Magnetic moments of Mn4PdO5 (P2/m)

The starting structure is that of PtCu4O5 (P2/m), with Cu replaced by Mn, and Pt replaced by Pd.

Method
VASP relaxed the atoms and the lattice in PBE+U, with PBE PAW potentials (O, Mn_pv, Pd), a 520 eV cutoff, Gaussian smearing of 0.05 eV, U = 3.9 eV on Mn d and 5×4×3 k-points along the computed cell's own vectors. r2SCAN was run once at that geometry, with no U, from the same starting spins. The spins are collinear and spin–orbit coupling is left out, so no moment has an orbital part. An atom's moment is the part within a sphere round it, so the atoms' moments needn't add up to the cell's. In a test, such moments on V to Ni lay typically 0.2 to 0.4 μB from measured ordered moments. In a test, a search of spin orders like the one below ended with antiparallel spins for three in four known antiferromagnets, and with parallel ones for seven in eight ferromagnets.

Computing times, on virtual CPUs of a shared Intel Xeon server
Method | k-points | Work | Runs | Total CPU time
PBE+U (VASP) | 5×4×3 | 1 cell of 20 atoms, relaxed | 10 | 3.7 h
r2SCAN (VASP) | 5×4×3 | 1 cell of 20 atoms, fixed geometry | 1 | 55 min
A total includes any relaxation, mostly from another method's geometry, and further runs for band edges, spin states, other properties or references, whose cells and meshes can differ.

A machine-learned potential finds that the relaxed structure, once disturbed, distorts and gains about 106 meV per atom or more. The atoms moved far, or the cell changed much in shape, as it relaxed. So its bonds may not be those of the starting structure. In a metal, r2SCAN tends to overstate moments. The PBE+U formation energy is against the pure elements, each relaxed by the same method but with no U on Mn. It includes the fitted corrections of Wang et al. (2021) that the Materials Project uses: −0.687 eV for each O and −1.668 eV for each Mn. In a test on known compounds, such values lay typically 0.05 eV per atom from measured enthalpies, and over 0.18 in one case of ten. It doesn't show whether the crystal is stable against other compounds.

Structure
The crystal is monoclinic (P2/m). Its 20-atom cell in POSCAR format:
Mn4PdO5
1.0
5.1834 0 -0.1302
0 5.6068 0
-2.6444 0 8.8721
O Mn Pd
10 8 2
Direct
0.702 0.7452 0.9052
0.0979 0.7473 0.7013
0.5 0.7495 0.5
0.9021 0.7473 0.2987
0.298 0.7452 0.0948
0.702 0.2548 0.9052
0.0979 0.2527 0.7013
0.5 0.2505 0.5
0.9021 0.2527 0.2987
0.298 0.2548 0.0948
0.5 0.5 0
0.9029 0.5 0.806
0.296 0.5 0.5996
0.704 0.5 0.4004
0.0971 0.5 0.194
0.425 0 0.778
0.575 0 0.222
0 0 0
0.805 0 0.6024
0.195 0 0.3976

Spin moments in μB, in the same order of atoms:
PBE+U: −0.02 0.01 0.00 0.01 −0.02 −0.02 0.01 0.00 0.01 −0.02 4.50 −4.54 4.54 4.54 −4.54 −4.56 −4.56 4.52 0.06 0.06
r2SCAN: −0.01 0.01 0.02 0.01 −0.01 −0.01 0.01 0.02 0.01 −0.01 4.35 −4.39 4.39 4.39 −4.39 −4.42 −4.42 4.39 0.07 0.07

Results
Property | Method and value
Net spin moment of the 20-atom cell | PBE+U gives 0.02 μB, r2SCAN gives 0.07 μB
Formation energy | PBE+U gives −1.552 eV/atom
Volume | PBE+U gives 12.80 Å³ per atom

In PBE+U the state given has antiparallel spins that cancel, and no gap or one of under 0.1 eV. Its spins started with sizes of 5 μB on Mn. The crystal was first relaxed from a start with parallel spins, and two other patterns of signs were then tried at that geometry. The lower lay 50 meV per atom of Mn below the first state, so it was relaxed in its turn and is the one given. The first had parallel spins, with a net moment of 39.32 μB for this cell. An order that wasn't tried may lie lower. The relaxation kept the symmetry of the atoms and their starting spins. Any distortions of under 0.02 Å were then averaged out.